AgIrS2 (R3m)

This crystal was built from KIrS2 (R3m) by replacing K by Ag.

How was it computed?
Structure relaxed by r2SCAN in our DFT code. Also run on that structure: G0W0@r2SCAN (VASP). Relaxed separately: PBEsol (our DFT code).

Computing times, on virtual CPUs of a shared AMD EPYC server
Method | k-points | One run
r2SCAN (our DFT code) | 8×8×8 | 42 s on 1 CPU
PBEsol (our DFT code) | 8×8×8 | 32 s on 1 CPU
MVS (VASP) | 8×8×8 | not given
r2SCAN+D3(BJ)-ATM (our DFT code) | 8×8×8 | 53 s on 1 CPU
HISS (our DFT code) | 5×5×5 | 63 s on 1 CPU
HSE06 (VASP) | 5×5×5 | not given
G0W0@r2SCAN (VASP) | 5×5×5 | not given
evGW0@PBEsol (VASP) | 5×5×5 | not given
RPA@r2SCAN (VASP) | n/a | not given
One run is the wall time to compute the 4-atom cell from scratch, at fixed geometry with those k-points, plus any analysis of its bands, orbitals and charges, which differs between methods. The RPA's time for a cell covers about twenty starts of its program, on the primitive cell and several k-meshes, which count as one run.

A machine-learned potential finds that this structure, once disturbed, distorts and gains at least 154 meV per atom. The G0W0@r2SCAN k-mesh misses a band edge, which was reached by a step of 0.43 eV along the r2SCAN bands. Spin-orbit coupling is left out of the properties listed below, though the crystal holds Ir. The formation energy's elemental references include the S8 molecule.

Where are the atoms?
data_AgIrS2
_symmetry_space_group_name_H-M 'R3m'
_symmetry_Int_Tables_number 160
_cell_length_a 3.566
_cell_length_b 3.566
_cell_length_c 19.216
_cell_angle_alpha 90
_cell_angle_beta 90
_cell_angle_gamma 120
loop_
_atom_site_label
_atom_site_fract_x
_atom_site_fract_y
_atom_site_fract_z
S1 0 0 0.5658
S2 0 0 0.7726
Ag1 0 0 0.0035
Ir1 0 0 0.1675

What is known of its stability?
At 0 K, r2SCAN finds a vibration that is very soft or unstable, though PBEsol in the program VASP finds no imaginary vibration at the zone centre. The RPA's numerical error is about 5 meV per atom in a crystal with a clear gap and 15 in one without, or at times three times that, so it doesn't resolve smaller differences. In RPA@r2SCAN (VASP), at the r2SCAN geometry, this crystal's formation energy from the elements is −0.284 eV/atom.

What does the calculation predict?
Method | Band gap (eV) | Formation energy (eV/atom) | Volume per atom (Å³) | Harmonic-mean electron mass (m_e)
r2SCAN | 0.58 | −0.275 | 17.63 | 0.248
G0W0@r2SCAN | 0.83 | n/a | n/a | n/a
PBEsol | 0.23 | −0.174 | 17.01 | n/a

In r2SCAN the gap is indirect; the valence edge is mainly Ir d and S p. The self-consistent evGW0@PBEsol in the program VASP gives a band gap of 0.64 eV. The hybrid HISS in our DFT code disagrees on the band gap, giving 1.97 eV. The hybrid HSE06 in the program VASP disagrees on the band gap, giving 1.34 eV.